Relaxed structures: In4Ga4P3As5

In In4Ga4P3As5, one P atom in 9 (next to 3 Ga and 1 In) was replaced by S, Se or Sn. All runs used one cell of 48 atoms, in which the atoms and the lattice relaxed.

In4Ga4P3As5 (P3m1), relaxed in HISS:
{"group": "P3m1", "cell": {"a": 4.069, "c": 26.947}, "sites": [["As", "1a", 0, 0, 0.035], ["As", "1a", 0, 0, 0.2897], ["As", "1b", "1/3", "2/3", 0.155], ["As", "1b", "1/3", "2/3", 0.4096], ["As", "1b", "1/3", "2/3", 0.9011], ["Ga", "1a", 0, 0, 0.1257], ["Ga", "1a", 0, 0, 0.3803], ["Ga", "1a", 0, 0, 0.6279], ["Ga", "1b", "1/3", "2/3", 0.7426], ["In", "1a", 0, 0, 0.8636], ["In", "1b", "1/3", "2/3", 0.2523], ["In", "1b", "1/3", "2/3", 0.5072], ["In", "1b", "1/3", "2/3", 0.9978], ["P", "1a", 0, 0, 0.5403], ["P", "1a", 0, 0, 0.7693], ["P", "1b", "1/3", "2/3", 0.6546]]}

S substituting for P (next to 3 Ga and 1 In) in In4Ga4P3As5 (P3m1), 1 in 9, spin-polarized, relaxed in r2SCAN:
{"group": "P31m", "cell": {"a": 7.124, "c": 27.021}, "sites": [["As", "1a", 0, 0, 0.7103], ["As", "1a", 0, 0, 0.9647], ["As", "2b", "1/3", "2/3", 0.7101], ["As", "2b", "1/3", "2/3", 0.9653], ["As", "3c", 0, 0.6664, 0.8455], ["As", "3c", 0, 0.6667, 0.0996], ["As", "3c", 0, 0.6668, 0.5903], ["Ga", "1a", 0, 0, 0.3708], ["Ga", "1a", 0, 0, 0.6194], ["Ga", "1a", 0, 0, 0.8735], ["Ga", "2b", "1/3", "2/3", 0.3716], ["Ga", "2b", "1/3", "2/3", 0.6192], ["Ga", "2b", "1/3", "2/3", 0.8739], ["Ga", "3c", 0, 0.6488, 0.2589], ["In", "1a", 0, 0, 0.1363], ["In", "2b", "1/3", "2/3", 0.1364], ["In", "3c", 0, 0.6665, 0.7475], ["In", "3c", 0, 0.6672, 0.4922], ["In", "3c", 0, 0.6676, 0.0019], ["P", "1a", 0, 0, 0.4588], ["P", "2b", "1/3", "2/3", 0.2308], ["P", "2b", "1/3", "2/3", 0.4593], ["P", "3c", 0, 0.6658, 0.3457], ["S", "1a", 0, 0, 0.2323]]}

S substituting for P (next to 3 Ga and 1 In) in In4Ga4P3As5 (P3m1), 1 in 9, spin-polarized, relaxed in PBEsol:
{"group": "P31m", "cell": {"a": 7.101, "c": 26.915}, "sites": [["As", "1a", 0, 0, 0.7102], ["As", "1a", 0, 0, 0.9648], ["As", "2b", "1/3", "2/3", 0.71], ["As", "2b", "1/3", "2/3", 0.9655], ["As", "3c", 0, 0.6663, 0.8455], ["As", "3c", 0, 0.6668, 0.59], ["As", "3c", 0, 0.6668, 0.0999], ["Ga", "1a", 0, 0, 0.3708], ["Ga", "1a", 0, 0, 0.619], ["Ga", "1a", 0, 0, 0.8733], ["Ga", "2b", "1/3", "2/3", 0.3712], ["Ga", "2b", "1/3", "2/3", 0.6189], ["Ga", "2b", "1/3", "2/3", 0.8739], ["Ga", "3c", 0, 0.6505, 0.2587], ["In", "1a", 0, 0, 0.1368], ["In", "2b", "1/3", "2/3", 0.1368], ["In", "3c", 0, 0.6664, 0.7475], ["In", "3c", 0, 0.667, 0.492], ["In", "3c", 0, 0.6678, 0.0022], ["P", "1a", 0, 0, 0.4588], ["P", "2b", "1/3", "2/3", 0.231], ["P", "2b", "1/3", "2/3", 0.4591], ["P", "3c", 0, 0.6663, 0.3459], ["S", "1a", 0, 0, 0.2327]]}

S substituting for P (next to 3 Ga and 1 In) in In4Ga4P3As5 (P3m1), 1 in 9, spin-polarized, relaxed in r2SCAN+D3(BJ)-ATM:
{"group": "P31m", "cell": {"a": 7.095, "c": 26.927}, "sites": [["As", "1a", 0, 0, 0.7102], ["As", "1a", 0, 0, 0.9646], ["As", "2b", "1/3", "2/3", 0.71], ["As", "2b", "1/3", "2/3", 0.9652], ["As", "3c", 0, 0.6664, 0.8455], ["As", "3c", 0, 0.6668, 0.5902], ["As", "3c", 0, 0.6668, 0.0996], ["Ga", "1a", 0, 0, 0.3708], ["Ga", "1a", 0, 0, 0.6193], ["Ga", "1a", 0, 0, 0.8734], ["Ga", "2b", "1/3", "2/3", 0.3715], ["Ga", "2b", "1/3", "2/3", 0.6191], ["Ga", "2b", "1/3", "2/3", 0.8739], ["Ga", "3c", 0, 0.6492, 0.2588], ["In", "1a", 0, 0, 0.1365], ["In", "2b", "1/3", "2/3", 0.1366], ["In", "3c", 0, 0.6664, 0.7476], ["In", "3c", 0, 0.6671, 0.4923], ["In", "3c", 0, 0.6676, 0.002], ["P", "1a", 0, 0, 0.4587], ["P", "2b", "1/3", "2/3", 0.2309], ["P", "2b", "1/3", "2/3", 0.4592], ["P", "3c", 0, 0.6659, 0.3457], ["S", "1a", 0, 0, 0.2325]]}

Se substituting for P (next to 3 Ga and 1 In) in In4Ga4P3As5 (P3m1), 1 in 9, relaxed in r2SCAN:
{"group": "P31m", "cell": {"a": 7.137, "c": 27.063}, "sites": [["As", "1a", 0, 0, 0.7103], ["As", "1a", 0, 0, 0.9647], ["As", "2b", "1/3", "2/3", 0.7102], ["As", "2b", "1/3", "2/3", 0.9644], ["As", "3c", 0, 0.6638, 0.0987], ["As", "3c", 0, 0.6667, 0.8452], ["As", "3c", 0, 0.667, 0.5906], ["Ga", "1a", 0, 0, 0.3709], ["Ga", "1a", 0, 0, 0.6196], ["Ga", "1a", 0, 0, 0.8734], ["Ga", "2b", "1/3", "2/3", 0.3727], ["Ga", "2b", "1/3", "2/3", 0.6193], ["Ga", "2b", "1/3", "2/3", 0.8732], ["Ga", "3c", 0, 0.6395, 0.26], ["In", "1a", 0, 0, 0.1327], ["In", "2b", "1/3", "2/3", 0.1365], ["In", "3c", 0, 0.6662, 0.0011], ["In", "3c", 0, 0.6666, 0.7473], ["In", "3c", 0, 0.6678, 0.4927], ["P", "1a", 0, 0, 0.4589], ["P", "2b", "1/3", "2/3", 0.231], ["P", "2b", "1/3", "2/3", 0.4602], ["P", "3c", 0, 0.6635, 0.3466], ["Se", "1a", 0, 0, 0.2322]]}

Se substituting for P (next to 3 Ga and 1 In) in In4Ga4P3As5 (P3m1), 1 in 9, relaxed in PBEsol:
{"group": "P31m", "cell": {"a": 7.115, "c": 26.955}, "sites": [["As", "1a", 0, 0, 0.7101], ["As", "1a", 0, 0, 0.9648], ["As", "2b", "1/3", "2/3", 0.71], ["As", "2b", "1/3", "2/3", 0.9645], ["As", "3c", 0, 0.6634, 0.0989], ["As", "3c", 0, 0.6667, 0.8451], ["As", "3c", 0, 0.667, 0.5905], ["Ga", "1a", 0, 0, 0.3709], ["Ga", "1a", 0, 0, 0.6191], ["Ga", "1a", 0, 0, 0.8732], ["Ga", "2b", "1/3", "2/3", 0.3726], ["Ga", "2b", "1/3", "2/3", 0.6189], ["Ga", "2b", "1/3", "2/3", 0.873], ["Ga", "3c", 0, 0.6412, 0.26], ["In", "1a", 0, 0, 0.1328], ["In", "2b", "1/3", "2/3", 0.1367], ["In", "3c", 0, 0.6662, 0.0012], ["In", "3c", 0, 0.6666, 0.7472], ["In", "3c", 0, 0.6677, 0.4927], ["P", "1a", 0, 0, 0.459], ["P", "2b", "1/3", "2/3", 0.2312], ["P", "2b", "1/3", "2/3", 0.4602], ["P", "3c", 0, 0.6643, 0.3469], ["Se", "1a", 0, 0, 0.2325]]}

Se substituting for P (next to 3 Ga and 1 In) in In4Ga4P3As5 (P3m1), 1 in 9, relaxed in r2SCAN+D3(BJ)-ATM:
{"group": "P31m", "cell": {"a": 7.107, "c": 26.965}, "sites": [["As", "1a", 0, 0, 0.7102], ["As", "1a", 0, 0, 0.9647], ["As", "2b", "1/3", "2/3", 0.7101], ["As", "2b", "1/3", "2/3", 0.9644], ["As", "3c", 0, 0.6638, 0.0987], ["As", "3c", 0, 0.6667, 0.8452], ["As", "3c", 0, 0.667, 0.5906], ["Ga", "1a", 0, 0, 0.3708], ["Ga", "1a", 0, 0, 0.6195], ["Ga", "1a", 0, 0, 0.8733], ["Ga", "2b", "1/3", "2/3", 0.3727], ["Ga", "2b", "1/3", "2/3", 0.6193], ["Ga", "2b", "1/3", "2/3", 0.8732], ["Ga", "3c", 0, 0.6398, 0.26], ["In", "1a", 0, 0, 0.1329], ["In", "2b", "1/3", "2/3", 0.1366], ["In", "3c", 0, 0.6662, 0.0012], ["In", "3c", 0, 0.6666, 0.7474], ["In", "3c", 0, 0.6678, 0.4927], ["P", "1a", 0, 0, 0.4588], ["P", "2b", "1/3", "2/3", 0.231], ["P", "2b", "1/3", "2/3", 0.4601], ["P", "3c", 0, 0.6637, 0.3466], ["Se", "1a", 0, 0, 0.2324]]}

Se substituting for P (next to 3 Ga and 1 In) in In4Ga4P3As5 (P3m1), 1 in 9, relaxed in HSE06:
{"group": "P31m", "cell": {"a": 7.148, "c": 27.065}, "sites": [["As", "1a", 0, 0, 0.7105], ["As", "1a", 0, 0, 0.9651], ["As", "2b", "1/3", "2/3", 0.7104], ["As", "2b", "1/3", "2/3", 0.9648], ["As", "3c", 0, 0.6639, 0.0989], ["As", "3c", 0, 0.6667, 0.8451], ["As", "3c", 0, 0.667, 0.5904], ["Ga", "1a", 0, 0, 0.3708], ["Ga", "1a", 0, 0, 0.6194], ["Ga", "1a", 0, 0, 0.8735], ["Ga", "2b", "1/3", "2/3", 0.3727], ["Ga", "2b", "1/3", "2/3", 0.6192], ["Ga", "2b", "1/3", "2/3", 0.8733], ["Ga", "3c", 0, 0.64, 0.2598], ["In", "1a", 0, 0, 0.1327], ["In", "2b", "1/3", "2/3", 0.1363], ["In", "3c", 0, 0.6662, 0.0012], ["In", "3c", 0, 0.6666, 0.7472], ["In", "3c", 0, 0.6677, 0.4925], ["P", "1a", 0, 0, 0.4591], ["P", "2b", "1/3", "2/3", 0.2307], ["P", "2b", "1/3", "2/3", 0.4604], ["P", "3c", 0, 0.6637, 0.3466], ["Se", "1a", 0, 0, 0.2321]]}

Sn substituting for P (next to 3 Ga and 1 In) in In4Ga4P3As5 (P3m1), 1 in 9, relaxed in r2SCAN:
{"group": "P31m", "cell": {"a": 7.108, "c": 27.323}, "sites": [["As", "1a", 0, 0, 0.7098], ["As", "1a", 0, 0, 0.9644], ["As", "2b", "1/3", "2/3", 0.7099], ["As", "2b", "1/3", "2/3", 0.9617], ["As", "3c", 0, 0.6601, 0.0961], ["As", "3c", 0, 0.6672, 0.5911], ["As", "3c", 0, 0.6678, 0.8439], ["Ga", "1a", 0, 0, 0.3721], ["Ga", "1a", 0, 0, 0.62], ["Ga", "1a", 0, 0, 0.8742], ["Ga", "2b", "1/3", "2/3", 0.3751], ["Ga", "2b", "1/3", "2/3", 0.6198], ["Ga", "2b", "1/3", "2/3", 0.8723], ["Ga", "3c", 0, 0.647, 0.2601], ["In", "1a", 0, 0, 0.1309], ["In", "2b", "1/3", "2/3", 0.1377], ["In", "3c", 0, 0.6621, 0.0006], ["In", "3c", 0, 0.6671, 0.7471], ["In", "3c", 0, 0.6683, 0.4939], ["P", "1a", 0, 0, 0.4597], ["P", "2b", "1/3", "2/3", 0.2319], ["P", "2b", "1/3", "2/3", 0.462], ["P", "3c", 0, 0.6605, 0.3477], ["Sn", "1a", 0, 0, 0.2304]]}

Sn substituting for P (next to 3 Ga and 1 In) in In4Ga4P3As5 (P3m1), 1 in 9, relaxed in PBEsol:
{"group": "P31m", "cell": {"a": 7.083, "c": 27.221}, "sites": [["As", "1a", 0, 0, 0.7096], ["As", "1a", 0, 0, 0.9649], ["As", "2b", "1/3", "2/3", 0.7097], ["As", "2b", "1/3", "2/3", 0.9618], ["As", "3c", 0, 0.6598, 0.0965], ["As", "3c", 0, 0.6672, 0.5908], ["As", "3c", 0, 0.6681, 0.8439], ["Ga", "1a", 0, 0, 0.3715], ["Ga", "1a", 0, 0, 0.6196], ["Ga", "1a", 0, 0, 0.8744], ["Ga", "2b", "1/3", "2/3", 0.3749], ["Ga", "2b", "1/3", "2/3", 0.6194], ["Ga", "2b", "1/3", "2/3", 0.8721], ["Ga", "3c", 0, 0.6465, 0.26], ["In", "1a", 0, 0, 0.1311], ["In", "2b", "1/3", "2/3", 0.1383], ["In", "3c", 0, 0.6616, 0.001], ["In", "3c", 0, 0.6672, 0.7472], ["In", "3c", 0, 0.6686, 0.4936], ["P", "1a", 0, 0, 0.4594], ["P", "2b", "1/3", "2/3", 0.2322], ["P", "2b", "1/3", "2/3", 0.4619], ["P", "3c", 0, 0.6607, 0.3477], ["Sn", "1a", 0, 0, 0.2307]]}

Sn substituting for P (next to 3 Ga and 1 In) in In4Ga4P3As5 (P3m1), 1 in 9, relaxed in r2SCAN+D3(BJ)-ATM:
{"group": "P31m", "cell": {"a": 7.078, "c": 27.228}, "sites": [["As", "1a", 0, 0, 0.7097], ["As", "1a", 0, 0, 0.9643], ["As", "2b", "1/3", "2/3", 0.7097], ["As", "2b", "1/3", "2/3", 0.9616], ["As", "3c", 0, 0.6599, 0.0961], ["As", "3c", 0, 0.6672, 0.5911], ["As", "3c", 0, 0.6678, 0.8439], ["Ga", "1a", 0, 0, 0.372], ["Ga", "1a", 0, 0, 0.6199], ["Ga", "1a", 0, 0, 0.8742], ["Ga", "2b", "1/3", "2/3", 0.3751], ["Ga", "2b", "1/3", "2/3", 0.6197], ["Ga", "2b", "1/3", "2/3", 0.8722], ["Ga", "3c", 0, 0.647, 0.2602], ["In", "1a", 0, 0, 0.131], ["In", "2b", "1/3", "2/3", 0.138], ["In", "3c", 0, 0.6621, 0.0007], ["In", "3c", 0, 0.6671, 0.7472], ["In", "3c", 0, 0.6684, 0.4939], ["P", "1a", 0, 0, 0.4596], ["P", "2b", "1/3", "2/3", 0.2321], ["P", "2b", "1/3", "2/3", 0.4619], ["P", "3c", 0, 0.6607, 0.3477], ["Sn", "1a", 0, 0, 0.2305]]}

Sn substituting for P (next to 3 Ga and 1 In) in In4Ga4P3As5 (P3m1), 1 in 9, relaxed in HSE06:
{"group": "P31m", "cell": {"a": 7.119, "c": 27.323}, "sites": [["As", "1a", 0, 0, 0.7101], ["As", "1a", 0, 0, 0.9646], ["As", "2b", "1/3", "2/3", 0.7101], ["As", "2b", "1/3", "2/3", 0.9621], ["As", "3c", 0, 0.6601, 0.0962], ["As", "3c", 0, 0.6672, 0.591], ["As", "3c", 0, 0.6677, 0.8438], ["Ga", "1a", 0, 0, 0.3721], ["Ga", "1a", 0, 0, 0.6199], ["Ga", "1a", 0, 0, 0.8741], ["Ga", "2b", "1/3", "2/3", 0.3752], ["Ga", "2b", "1/3", "2/3", 0.6197], ["Ga", "2b", "1/3", "2/3", 0.8723], ["Ga", "3c", 0, 0.6469, 0.2602], ["In", "1a", 0, 0, 0.1306], ["In", "2b", "1/3", "2/3", 0.1375], ["In", "3c", 0, 0.6623, 0.0005], ["In", "3c", 0, 0.667, 0.7471], ["In", "3c", 0, 0.6683, 0.4938], ["P", "1a", 0, 0, 0.46], ["P", "2b", "1/3", "2/3", 0.2316], ["P", "2b", "1/3", "2/3", 0.4623], ["P", "3c", 0, 0.6606, 0.3479], ["Sn", "1a", 0, 0, 0.23]]}
